Relaxed structures: PbSn2HgSe4

The Sn and Pb atoms of PbSn2HgSe4 were arranged in different patterns on the sites that they share. All patterns used one cell of 16 atoms with 6 of these sites, and the atoms and the lattice relaxed.

PbSn2HgSe4 (P2/m), relaxed in r2SCAN (VASP):
{"group": "P2/m", "cell": {"a": 7.348, "b": 4.24, "c": 7.359, "beta": 110.12}, "sites": [["Hg", "1e", 0.5, 0.5, 0], ["Pb", "1a", 0, 0, 0], ["Se", "2m", 0.2549, 0, 0.7492], ["Se", "2n", 0.2539, 0.5, 0.2582], ["Sn", "1f", 0, 0.5, 0.5], ["Sn", "1g", 0.5, 0, 0.5]]}

PbSn2HgSe4 (P2/m), relaxed in PBEsol (VASP):
{"group": "P2/m", "cell": {"a": 7.266, "b": 4.189, "c": 7.274, "beta": 110.2}, "sites": [["Hg", "1e", 0.5, 0.5, 0], ["Pb", "1a", 0, 0, 0], ["Se", "2m", 0.2568, 0, 0.7511], ["Se", "2n", 0.2547, 0.5, 0.2576], ["Sn", "1f", 0, 0.5, 0.5], ["Sn", "1g", 0.5, 0, 0.5]]}

PbSn2HgSe4 (Imma), Imma order with 62% unlike pairs, relaxed in PBEsol (VASP):
{"group": "Imma", "cell": {"a": 8.388, "b": 11.91, "c": 8.327}, "sites": [["Hg", "4d", 0.25, 0.25, 0.75], ["Pb", "4a", 0, 0, 0], ["Se", "4e", 0, 0.25, 0.503], ["Se", "4e", 0, 0.25, 0.9954], ["Se", "8g", 0.25, 0.0009, 0.25], ["Sn", "4b", 0, 0, 0.5], ["Sn", "4c", 0.25, 0.25, 0.25]]}

PbSn2HgSe4 (Cmmm), relaxed in PBEsol (VASP):
{"group": "Cmmm", "cell": {"a": 8.32, "b": 11.894, "c": 4.188}, "sites": [["Hg", "2d", 0, 0, 0.5], ["Pb", "2c", 0, 0.5, 0.5], ["Se", "4g", 0.2371, 0, 0], ["Se", "4j", 0, 0.2463, 0.5], ["Sn", "4e", 0.25, 0.25, 0]]}

PbSn2HgSe4 (Imma), Imma order with 46% unlike pairs, relaxed in r2SCAN (VASP):
{"group": "Imma", "cell": {"a": 8.419, "b": 8.488, "c": 12.049}, "sites": [["Hg", "4a", 0, 0, 0], ["Pb", "4c", 0.25, 0.25, 0.25], ["Se", "8h", 0, 0.0061, 0.7481], ["Se", "8i", 0.248, 0.25, 0.9971], ["Sn", "4b", 0, 0, 0.5], ["Sn", "4d", 0.25, 0.25, 0.75]]}

PbSn2HgSe4 (Imma), Imma order with 46% unlike pairs, relaxed in PBEsol (VASP):
{"group": "Imma", "cell": {"a": 8.313, "b": 8.387, "c": 11.92}, "sites": [["Hg", "4a", 0, 0, 0], ["Pb", "4d", 0.25, 0.25, 0.75], ["Se", "8h", 0, 0.0062, 0.2513], ["Se", "8i", 0.2462, 0.25, 0.0029], ["Sn", "4b", 0, 0, 0.5], ["Sn", "4c", 0.25, 0.25, 0.25]]}
